Relaxed structures: NbVO5

Biaxial strain was applied to NbVO5 in the (001) plane. Positive strain is tensile. Indices refer to the conventional cell of the ordered crystal (Cm). The atoms and the rest of the lattice relaxed, so that the only stress is the imposed one.

NbVO5 (Cm), -1.5% biaxial strain in the (001) plane, relaxed in PBEsol (doubtful):
{"group": "Cm", "cell": {"a": 12.094, "b": 3.644, "c": 4.07, "beta": 90.79}, "sites": [["Nb", "2a", 0.353, 0.5, 0.9127], ["O", "2a", 0.0077, 0, 0.9993], ["O", "2a", 0.1489, 0, 0.4946], ["O", "2a", 0.1778, 0.5, 0.0096], ["O", "2a", 0.3096, 0, 0], ["O", "2a", 0.3551, 0.5, 0.4792], ["V", "2a", 0.1478, 0, 0.1047]]}

NbVO5 (Cm), +1.5% biaxial strain in the (001) plane, relaxed in PBEsol (doubtful):
{"group": "Cm", "cell": {"a": 12.462, "b": 3.755, "c": 3.945, "beta": 90.82}, "sites": [["Nb", "2a", 0.3508, 0.5, 0.9396], ["O", "2a", 0.0077, 0, 0.0002], ["O", "2a", 0.1504, 0, 0.4894], ["O", "2a", 0.1798, 0.5, 0.004], ["O", "2a", 0.3095, 0, 0.9953], ["O", "2a", 0.3563, 0.5, 0.4866], ["V", "2a", 0.1454, 0, 0.0849]]}

NbVO5 (Cm), +3% biaxial strain in the (001) plane, relaxed in PBEsol (doubtful):
{"group": "Cm", "cell": {"a": 12.646, "b": 3.81, "c": 3.871, "beta": 90.92}, "sites": [["Nb", "2a", 0.3461, 0.5, 0.9548], ["O", "2a", 0.0084, 0, 0.0003], ["O", "2a", 0.1514, 0, 0.4885], ["O", "2a", 0.1813, 0.5, 0.9994], ["O", "2a", 0.3104, 0, 0.9938], ["O", "2a", 0.3603, 0.5, 0.4893], ["V", "2a", 0.1421, 0, 0.0738]]}

NbVO5 (Cm), +3% biaxial strain in the (001) plane, other dimensions held, relaxed in PBEsol (doubtful):
{"group": "Cm", "cell": {"a": 12.646, "b": 3.81, "c": 3.999, "beta": 90.82}, "sites": [["Nb", "2a", 0.3491, 0.5, 0.9415], ["O", "2a", 0.0082, 0, 0.0018], ["O", "2a", 0.1502, 0, 0.4801], ["O", "2a", 0.1818, 0.5, 0.0031], ["O", "2a", 0.3104, 0, 0.9957], ["O", "2a", 0.3561, 0.5, 0.4963], ["V", "2a", 0.1441, 0, 0.0815]]}
